Relaxed structures: Mo2S3Se

One point defect at a time was put into Mo2S3Se: S vacancy (site 2 of 3); S-on-Mo antisite (next to 6 S); S interstitial. The perfect cell has 24 atoms. Its lattice was held, and the atoms relaxed.

A neutral S vacancy (site 2 of 3) in Mo2S3Se (P3m1), 24-atom cell, relaxed in PBE+D3(BJ) (VASP):
{"group": "P3m1", "cell": {"a": 6.358, "c": 12.23}, "sites": [["Mo", "1a", 0, 0, 0.2417], ["Mo", "1b", "1/3", "2/3", 0.7527], ["Mo", "3d", 0.3294, 0.1647, 0.7533], ["Mo", "3d", 0.5001, 0.0001, 0.2416], ["S", "1a", 0, 0, 0.6284], ["S", "1b", "1/3", "2/3", 0.1157], ["S", "3d", 0.0026, 0.5013, 0.8798], ["S", "3d", 0.3329, 0.1665, 0.1156], ["S", "3d", 0.5032, 0.0063, 0.6266], ["Se", "1b", "1/3", "2/3", 0.3826], ["Se", "3d", 0.3333, 0.1667, 0.3828]]}
